Relaxed structures: CuInSe2

One point defect at a time was put into CuInSe2: Cu-on-Se antisite; In vacancy; In interstitial. The perfect cell has 32 atoms. Its lattice was held, and the atoms relaxed.

A neutral Cu-on-Se antisite in CuInSe2 (I-42d), 32-atom cell, spin-polarized, relaxed in PBEsol:
32
Lattice="5.762 5.762 0 -5.762 5.762 0 0 -5.762 11.5993" pbc="T T T"
In -2.832 2.877 0.049
In 2.574 2.779 0.206
Cu 0.78 1.441 1.45
Se -1.237 4.398 1.438
Se 1.256 7.203 1.45
Se 4.525 4.245 1.461
In -3.188 5.864 2.694
In 2.93 5.766 2.851
Cu -0.124 3.117 3.036
Cu 0.006 8.608 2.972
Se -1.33 1.578 4.331
Se -1.512 7.314 4.27
Se -4.255 4.049 4.36
Se 1.532 4.136 4.368
In -0.004 5.783 5.739
In 0.119 -0.066 5.817
Cu -2.774 2.85 5.794
Cu 2.962 2.833 5.81
Se -1.595 -1.441 7.25
Se -4.083 1.426 7.206
Se -1.573 4.322 7.25
Se 1.679 1.455 7.293
In 0.119 -2.815 8.682
Cu -2.8 0.048 8.689
Cu 2.988 0.031 8.705
In -0.004 2.86 8.76
Se 1.507 -1.168 10.139
Se 1.532 4.507 10.131
Se -1.512 1.329 10.229
Se 4.432 1.303 10.168
Cu 0.006 0.035 11.527
Cu -0.124 5.526 11.463

A neutral In interstitial in CuInSe2 (I-42d), 32-atom cell, relaxed in PBEsol:
33
Lattice="5.762 5.762 0 -5.762 5.762 0 0 -5.762 11.5993" pbc="T T T"
Cu 5.709 5.796 0.03
In -2.903 2.922 0.051
Cu 0.061 5.677 0.07
In -2.904 8.557 0.066
Se -1.187 4.259 1.516
Se 4.445 4.357 1.483
Se 1.287 7.157 1.507
Se 1.114 1.498 1.55
In -3.006 5.642 2.753
Cu -0.079 8.603 2.825
In 2.851 5.734 2.999
Cu -0.049 2.878 3.067
Se -1.625 7.342 4.155
Se -4.264 3.895 4.26
Se -1.41 1.508 4.46
Se 1.384 4.125 4.464
In -0.365 5.656 5.642
In 0.015 -0.331 5.699
Cu 2.628 2.499 5.724
Cu -2.92 2.675 5.906
Se -4.487 1.293 7.13
Se 3.999 3.952 7.063
Se 1.376 1.256 7.286
Se -1.831 4.29 7.303
In -1.497 1.33 8.059
Cu -3.308 -0.477 8.277
Cu 2.671 -0.071 8.743
In 0.545 3.641 8.679
In -0.185 -3.028 8.763
Se 1.328 -1.424 10.163
Se 4.132 1.133 10.201
Se -3.718 -0.567 10.626
Se -0.686 1.942 10.568
